Relaxed structures: GaSe

Sheets with different numbers of (0001) layers were taken from layered GaSe, stacked as in the bulk. Each sheet stands free in vacuum, and its atoms and in-plane lattice relaxed.

A sheet of GaSe (P63/mmc), 1 layer, relaxed in PBE+D3(BJ) (GPAW):
4
Lattice="3.7768 0 0 -1.8884 3.2708 0 0 0 17.8039" pbc="T T F"
Se 1.888 1.09 6.485
Ga 0 2.181 7.675
Ga 0 2.181 10.129
Se 1.888 1.09 11.319
